Relaxed structures: HgVO3

Sheets with different numbers of layers were taken from layered HgVO3, stacked as in the bulk. Each sheet stands free in vacuum, and its atoms and in-plane lattice relaxed.

HgVO3 (P-1), relaxed in r2SCAN+D3(BJ):
{"group": "P-1", "cell": {"a": 3.568, "b": 4.715, "c": 8.618, "alpha": 87.81, "beta": 78.78, "gamma": 89.89}, "sites": [["Hg", "2i", 0.2824, 0.1844, 0.576], ["O", "2i", 0.0851, 0.4862, 0.3279], ["O", "2i", 0.1878, 0.0393, 0.1511], ["O", "2i", 0.2914, 0.5183, 0.9094], ["V", "2i", 0.192, 0.3788, 0.1354]]}

HgVO3 (P-1), relaxed in rVV10:
{"group": "P-1", "cell": {"a": 3.609, "b": 4.815, "c": 8.727, "alpha": 87.15, "beta": 78.8, "gamma": 89.56}, "sites": [["Hg", "2i", 0.2826, 0.1839, 0.5783], ["O", "2i", 0.0867, 0.4824, 0.328], ["O", "2i", 0.1897, 0.0385, 0.1536], ["O", "2i", 0.291, 0.522, 0.9097], ["V", "2i", 0.1922, 0.3763, 0.1363]]}

A sheet of HgVO3 (P-1), 1 layer, relaxed in r2SCAN+D3(BJ):
10
Lattice="9.0414 0.032 0 -0.5249 3.5744 0 0 0 18.0509" pbc="T T F"
O 0.455 2.799 6.609
O 2.968 3.254 7.517
V 1.298 2.935 7.928
Hg 4.55 1.233 8.412
O 1.576 1.176 8.549
O 0.109 2.8 9.502
Hg 6.176 2.775 9.639
V 0.386 1.041 10.123
O 7.757 0.754 10.534
O 1.23 1.177 11.442

A sheet of HgVO3 (P-1), 1 layer, relaxed in rVV10:
10
Lattice="9.1184 0.0426 0 -0.5253 3.6193 0 0 0 18.0509" pbc="T T F"
O 0.432 2.827 6.574
O 2.989 3.289 7.459
V 1.303 2.967 7.901
Hg 4.581 1.258 8.387
O 1.583 1.189 8.532
O 0.12 2.84 9.519
Hg 6.241 2.814 9.664
V 0.4 1.061 10.15
O 7.832 0.782 10.592
O 1.271 1.202 11.477

A sheet of HgVO3 (P-1), 2 layers, relaxed in r2SCAN+D3(BJ):
20
Lattice="9.5583 0.0726 0 -0.5513 3.5503 0 0 0 22.157" pbc="T T F"
O 0.548 2.871 6.781
O 3.06 3.38 7.51
V 1.45 3.033 8.057
Hg 4.734 1.341 8.406
O 1.7 1.274 8.705
Hg 6.437 2.928 9.467
O 0.207 2.87 9.629
V 0.393 1.088 10.159
O 8.237 0.885 10.29
O 3.16 3.198 10.5
O 0.96 1.17 11.657
O 5.442 3.557 11.867
V 3.727 3.281 11.998
O 3.913 1.499 12.528
Hg 7.241 1.514 12.69
O 2.42 3.095 13.452
Hg 8.944 3.1 13.751
V 2.67 1.335 14.1
O 1.06 0.989 14.647
O 3.573 1.498 15.376

A sheet of HgVO3 (P-1), 2 layers, relaxed in rVV10:
20
Lattice="9.6907 0.1137 0 -0.544 3.5956 0 0 0 22.157" pbc="T T F"
O 0.536 2.948 6.723
O 3.088 3.461 7.44
V 1.461 3.114 8.009
Hg 4.777 1.404 8.368
O 1.708 1.333 8.671
Hg 6.549 3.005 9.435
O 0.222 2.957 9.628
V 0.386 1.146 10.154
O 8.333 1.002 10.26
O 3.252 3.22 10.477
O 0.943 1.225 11.68
O 5.553 3.557 11.897
V 3.81 3.299 12.003
O 3.973 1.488 12.529
Hg 7.337 1.553 12.722
O 2.488 3.112 13.486
Hg 9.109 3.155 13.789
V 2.735 1.33 14.148
O 1.107 0.984 14.717
O 3.66 1.497 15.434
